Relaxed structures: PbSnS2

Films of PbSnS2 with (100) faces were cut to different thicknesses. Each has the bulk's composition, and bare surfaces. Indices refer to the conventional cell of the ordered crystal (Pmmn). On the cubic axes of the simpler crystal in which Sn and Pb aren't told apart, (100) is of the type {110}. The in-plane lattice was held at the bulk's, and all atoms relaxed.

The (100) surface of PbSnS2 (Pmmn), 4.1 Å film, relaxed in PBEsol (Quantum ESPRESSO):
8
Lattice="5.8288 0 0 0 8.2146 0 0 0 15.0513" pbc="T T F"
Pb 2.914 3.058 6.485
Sn 2.914 7.214 6.516
S 0 7.249 6.847
S 0 3.015 6.886
S 2.914 0.966 8.204
S 2.914 5.199 8.166
Sn 0 1.001 8.535
Pb 0 5.157 8.566

The (100) surface of PbSnS2 (Pmmn), 6.2 Å film, relaxed in PBEsol (Quantum ESPRESSO):
12
Lattice="5.8288 0 0 0 8.2146 0 0 0 17.1026" pbc="T T F"
Pb 2.914 3.105 6.58
Sn 2.914 7.195 6.62
S 0 2.87 6.685
S 0 7.352 6.697
Sn 0 1.006 8.551
S 2.914 0.978 8.551
Pb 0 5.14 8.551
S 2.914 5.233 8.551
S 0 2.87 10.418
S 0 7.352 10.405
Pb 2.914 3.105 10.523
Sn 2.914 7.195 10.482

The (100) surface of PbSnS2 (Pmmn), 8.2 Å film, relaxed in PBEsol (Quantum ESPRESSO):
16
Lattice="5.8288 0 0 0 8.2146 0 0 0 19.154" pbc="T T F"
Pb 2.914 3.064 6.346
Sn 2.914 7.207 6.478
S 0 3.022 6.701
S 0 7.251 6.697
S 2.914 1.011 8.138
S 2.914 5.15 8.11
Sn 0 1.02 8.382
Pb 0 5.151 8.458
Pb 2.914 3.063 10.696
Sn 2.914 7.194 10.772
S 0 3.064 11.044
S 0 7.203 11.016
S 2.914 0.963 12.457
S 2.914 5.193 12.453
Sn 0 1.008 12.676
Pb 0 5.151 12.808
